Relaxed structures: BaCaZn2Ga2

In BaCaZn2Ga2, one Ga atom in 8 was replaced by Al, Cd or Tl. All runs used one cell of 24 atoms, in which the atoms and the lattice relaxed.

BaCaZn2Ga2 (P-3m1), relaxed in r2SCAN+rVV10+SOC:
{"group": "P-3m1", "cell": {"a": 4.557, "c": 7.946}, "sites": [["Ba", "1a", 0, 0, 0], ["Ca", "1b", 0, 0, 0.5], ["Ga", "2d", "1/3", "2/3", 0.3031], ["Zn", "2d", "1/3", "2/3", 0.6897]]}

BaCaZn2Ga2 (P-3m1), relaxed in HSE06:
{"group": "P-3m1", "cell": {"a": 4.63, "c": 8.038}, "sites": [["Ba", "1a", 0, 0, 0], ["Ca", "1b", 0, 0, 0.5], ["Ga", "2d", "1/3", "2/3", 0.6984], ["Zn", "2d", "1/3", "2/3", 0.3083]]}

Al substituting for Ga in BaCaZn2Ga2 (P-3m1), 1 in 8, relaxed in r2SCAN:
{"group": "P3m1", "cell": {"a": 9.173, "c": 8.019}, "sites": [["Al", "1c", "2/3", "1/3", 0.3082], ["Ba", "1a", 0, 0, 0.9999], ["Ba", "3d", 0.001, 0.5005, 0.9989], ["Ca", "1a", 0, 0, 0.4998], ["Ca", "3d", 0.0051, 0.5026, 0.5017], ["Ga", "1b", "1/3", "2/3", 0.7007], ["Ga", "3d", 0.1662, 0.3325, 0.3027], ["Ga", "3d", 0.3337, 0.1668, 0.6948], ["Zn", "1b", "1/3", "2/3", 0.307], ["Zn", "1c", "2/3", "1/3", 0.6845], ["Zn", "3d", 0.1664, 0.3327, 0.6903], ["Zn", "3d", 0.3332, 0.1666, 0.3116]]}

Al substituting for Ga in BaCaZn2Ga2 (P-3m1), 1 in 8, relaxed in PBEsol:
{"group": "P3m1", "cell": {"a": 9.098, "c": 7.88}, "sites": [["Al", "1c", "2/3", "1/3", 0.3065], ["Ba", "1a", 0, 0, 0.9997], ["Ba", "3d", 0.0009, 0.5005, 0.999], ["Ca", "1a", 0, 0, 0.5001], ["Ca", "3d", 0.0047, 0.5024, 0.5016], ["Ga", "1b", "1/3", "2/3", 0.7016], ["Ga", "3d", 0.1663, 0.3325, 0.3019], ["Ga", "3d", 0.3338, 0.1669, 0.6954], ["Zn", "1b", "1/3", "2/3", 0.306], ["Zn", "1c", "2/3", "1/3", 0.6866], ["Zn", "3d", 0.1664, 0.3328, 0.6912], ["Zn", "3d", 0.3328, 0.1664, 0.3106]]}

Al substituting for Ga in BaCaZn2Ga2 (P-3m1), 1 in 8, relaxed in r2SCAN+rVV10+SOC:
{"group": "P3m1", "cell": {"a": 9.132, "c": 7.958}, "sites": [["Al", "1c", "2/3", "1/3", 0.6925], ["Ba", "1a", 0, 0, 0.0002], ["Ba", "3d", 0.0012, 0.5006, 0.0011], ["Ca", "1a", 0, 0, 0.5], ["Ca", "3d", 0.0049, 0.5025, 0.4983], ["Ga", "1b", "1/3", "2/3", 0.2991], ["Ga", "3d", 0.1662, 0.3325, 0.6977], ["Ga", "3d", 0.3337, 0.1669, 0.3048], ["Zn", "1b", "1/3", "2/3", 0.6928], ["Zn", "1c", "2/3", "1/3", 0.3145], ["Zn", "3d", 0.1664, 0.3327, 0.3096], ["Zn", "3d", 0.333, 0.1665, 0.6888]]}

Al substituting for Ga in BaCaZn2Ga2 (P-3m1), 1 in 8, relaxed in HSE06:
{"group": "P3m1", "cell": {"a": 9.276, "c": 8.046}, "sites": [["Al", "1c", "2/3", "1/3", 0.3058], ["Ba", "1a", 0, 0, 0.9999], ["Ba", "3d", 0.0004, 0.5002, 0.9992], ["Ca", "1a", 0, 0, 0.4997], ["Ca", "3d", 0.0043, 0.5021, 0.5014], ["Ga", "1b", "1/3", "2/3", 0.7019], ["Ga", "3d", 0.1663, 0.3326, 0.3011], ["Ga", "3d", 0.3335, 0.1668, 0.6968], ["Zn", "1b", "1/3", "2/3", 0.3048], ["Zn", "1c", "2/3", "1/3", 0.6877], ["Zn", "3d", 0.1665, 0.3329, 0.6927], ["Zn", "3d", 0.3331, 0.1665, 0.3089]]}

Cd substituting for Ga in BaCaZn2Ga2 (P-3m1), 1 in 8, relaxed in r2SCAN:
{"group": "P3m1", "cell": {"a": 9.211, "c": 8.025}, "sites": [["Ba", "1a", 0, 0, 0.9986], ["Ba", "3d", 0.0044, 0.5022, 0.9969], ["Ca", "1a", 0, 0, 0.5088], ["Ca", "3d", 0.0036, 0.5018, 0.5011], ["Cd", "1c", "2/3", "1/3", 0.299], ["Ga", "1b", "1/3", "2/3", 0.6957], ["Ga", "3d", 0.1664, 0.3328, 0.3037], ["Ga", "3d", 0.3356, 0.1678, 0.6932], ["Zn", "1b", "1/3", "2/3", 0.3096], ["Zn", "1c", "2/3", "1/3", 0.6953], ["Zn", "3d", 0.1669, 0.3339, 0.6892], ["Zn", "3d", 0.3217, 0.1609, 0.3136]]}

Cd substituting for Ga in BaCaZn2Ga2 (P-3m1), 1 in 8, relaxed in PBEsol:
{"group": "P3m1", "cell": {"a": 9.13, "c": 7.894}, "sites": [["Ba", "1b", "1/3", "2/3", 0.9985], ["Ba", "3d", 0.3384, 0.1692, 0.9971], ["Ca", "1b", "1/3", "2/3", 0.5082], ["Ca", "3d", 0.3356, 0.1678, 0.501], ["Cd", "1a", 0, 0, 0.2957], ["Ga", "1c", "2/3", "1/3", 0.6952], ["Ga", "3d", 0.0002, 0.5001, 0.3033], ["Ga", "3d", 0.1657, 0.3315, 0.6947], ["Zn", "1a", 0, 0, 0.6976], ["Zn", "1c", "2/3", "1/3", 0.3101], ["Zn", "3d", 0.1721, 0.3442, 0.312], ["Zn", "3d", 0.5001, 0.0002, 0.6901]]}

Cd substituting for Ga in BaCaZn2Ga2 (P-3m1), 1 in 8, relaxed in r2SCAN+rVV10+SOC:
{"group": "P3m1", "cell": {"a": 9.166, "c": 7.964}, "sites": [["Ba", "1a", 0, 0, 0.9986], ["Ba", "3d", 0.0043, 0.5022, 0.9972], ["Ca", "1a", 0, 0, 0.5086], ["Ca", "3d", 0.0034, 0.5017, 0.5009], ["Cd", "1c", "2/3", "1/3", 0.2986], ["Ga", "1b", "1/3", "2/3", 0.6959], ["Ga", "3d", 0.1665, 0.3329, 0.303], ["Ga", "3d", 0.3356, 0.1678, 0.6935], ["Zn", "1b", "1/3", "2/3", 0.3096], ["Zn", "1c", "2/3", "1/3", 0.6958], ["Zn", "3d", 0.1669, 0.3338, 0.6894], ["Zn", "3d", 0.322, 0.161, 0.3136]]}

Cd substituting for Ga in BaCaZn2Ga2 (P-3m1), 1 in 8, relaxed in HSE06:
{"group": "P3m1", "cell": {"a": 9.317, "c": 8.066}, "sites": [["Ba", "1a", 0, 0, 0.9985], ["Ba", "3d", 0.0041, 0.5021, 0.9965], ["Ca", "1a", 0, 0, 0.5084], ["Ca", "3d", 0.0046, 0.5023, 0.5017], ["Cd", "1c", "2/3", "1/3", 0.2987], ["Ga", "1b", "1/3", "2/3", 0.6987], ["Ga", "3d", 0.1667, 0.3333, 0.3013], ["Ga", "3d", 0.3351, 0.1675, 0.6942], ["Zn", "1b", "1/3", "2/3", 0.3062], ["Zn", "1c", "2/3", "1/3", 0.6965], ["Zn", "3d", 0.167, 0.3339, 0.6922], ["Zn", "3d", 0.3215, 0.1608, 0.3118]]}

Tl substituting for Ga in BaCaZn2Ga2 (P-3m1), 1 in 8, relaxed in r2SCAN:
{"group": "P3m1", "cell": {"a": 9.221, "c": 8.033}, "sites": [["Ba", "1b", "1/3", "2/3", 0.9999], ["Ba", "3d", 0.3396, 0.1698, 0.0033], ["Ca", "1b", "1/3", "2/3", 0.4917], ["Ca", "3d", 0.3355, 0.1677, 0.4989], ["Ga", "1c", "2/3", "1/3", 0.3039], ["Ga", "3d", 0.001, 0.5005, 0.6957], ["Ga", "3d", 0.166, 0.332, 0.3047], ["Tl", "1a", 0, 0, 0.7126], ["Zn", "1a", 0, 0, 0.3027], ["Zn", "1c", "2/3", "1/3", 0.6876], ["Zn", "3d", 0.1736, 0.3472, 0.6872], ["Zn", "3d", 0.5001, 0.0001, 0.3106]]}

Tl substituting for Ga in BaCaZn2Ga2 (P-3m1), 1 in 8, relaxed in PBEsol:
{"group": "P3m1", "cell": {"a": 9.144, "c": 7.895}, "sites": [["Ba", "1c", "2/3", "1/3", 0], ["Ba", "3d", 0.1628, 0.3257, 0.9965], ["Ca", "1c", "2/3", "1/3", 0.5081], ["Ca", "3d", 0.1662, 0.3323, 0.5012], ["Ga", "1a", 0, 0, 0.6946], ["Ga", "3d", 0.0011, 0.5006, 0.6966], ["Ga", "3d", 0.3339, 0.167, 0.3042], ["Tl", "1b", "1/3", "2/3", 0.2835], ["Zn", "1a", 0, 0, 0.313], ["Zn", "1b", "1/3", "2/3", 0.7004], ["Zn", "3d", 0.3334, 0.1667, 0.6898], ["Zn", "3d", 0.5067, 0.0135, 0.3119]]}

Tl substituting for Ga in BaCaZn2Ga2 (P-3m1), 1 in 8, relaxed in r2SCAN+rVV10+SOC:
{"group": "P3m1", "cell": {"a": 9.17, "c": 7.971}, "sites": [["Ba", "1a", 0, 0, 0.9997], ["Ba", "3d", 0.0059, 0.5029, 0.997], ["Ca", "1a", 0, 0, 0.5078], ["Ca", "3d", 0.001, 0.5005, 0.5008], ["Ga", "1b", "1/3", "2/3", 0.6951], ["Ga", "3d", 0.1664, 0.3328, 0.3038], ["Ga", "3d", 0.3344, 0.1672, 0.6966], ["Tl", "1c", "2/3", "1/3", 0.2866], ["Zn", "1b", "1/3", "2/3", 0.3127], ["Zn", "1c", "2/3", "1/3", 0.6978], ["Zn", "3d", 0.1667, 0.3335, 0.6897], ["Zn", "3d", 0.32, 0.16, 0.3121]]}

Tl substituting for Ga in BaCaZn2Ga2 (P-3m1), 1 in 8, relaxed in HSE06:
{"group": "P3m1", "cell": {"a": 9.324, "c": 8.068}, "sites": [["Ba", "1c", "2/3", "1/3", 0.0001], ["Ba", "3d", 0.1638, 0.3277, 0.9969], ["Ca", "1c", "2/3", "1/3", 0.5073], ["Ca", "3d", 0.1654, 0.3307, 0.5013], ["Ga", "1a", 0, 0, 0.6984], ["Ga", "3d", 0.001, 0.5005, 0.6971], ["Ga", "3d", 0.3341, 0.167, 0.3022], ["Tl", "1b", "1/3", "2/3", 0.2876], ["Zn", "1a", 0, 0, 0.3092], ["Zn", "1b", "1/3", "2/3", 0.6984], ["Zn", "3d", 0.3333, 0.1666, 0.692], ["Zn", "3d", 0.5064, 0.0128, 0.3102]]}
